Cubic CaTi2GeO6 from first principles

CaTi2GeO6 was modelled from PbTi2SnO6 (Fm-3m; itself made from PbTiO3 by substitution) by replacing Pb by Ba, then replacing Ba by Ca, then replacing Sn by Ge.

We optimised the atoms and lattice with plane-wave PBEsol in VASP, keeping the symmetry. For comparison we relaxed it with the machine-learned potential SevenNet-l3i5.

Computing times, on virtual CPUs of a shared server
Method | k-points | One run
PBEsol (VASP) | 8×8×8 | 2.2 min on 1 CPU
SevenNet-l3i5 | n/a | 1.4 s on 1 CPU
One run is the wall time to compute the 10-atom cell from scratch, at fixed geometry with those k-points, plus any analysis of its bands, orbitals and charges, which differs between methods.

A machine-learned potential finds that this structure, once disturbed, distorts and gains at least 127 meV per atom.

{"space_group": "Fm-3m (No. 225)", "abc_angstrom": [7.684, 7.684, 7.684], "angles": [90, 90, 90], "sites": [["O", "24d", 0, 0.25, 0.25], ["Ti", "8c", 0.25, 0.25, 0.25], ["Ge", "4b", 0, 0, 0.5], ["Ca", "4a", 0, 0, 0]]}

Ti has 6 O at 1.92 Å.

At 0 K, SevenNet-l3i5 finds it unstable, with imaginary vibration at the zone centre (down to 240i cm⁻¹).

Property | Method and value
Band gap (eV) | PBEsol gives 1.95
Formation energy (eV/atom) | PBEsol gives −2.660, SevenNet-l3i5 gives −2.516
Volume per atom (Å³) | PBEsol gives 11.34, SevenNet-l3i5 gives 11.73
Bulk modulus (GPa) | SevenNet-l3i5 gives 191
Harmonic-mean electron mass (m_e) | PBEsol gives 0.553

In PBEsol the gap is direct; the valence edge is mainly O p; the conduction edge is mainly Ti d.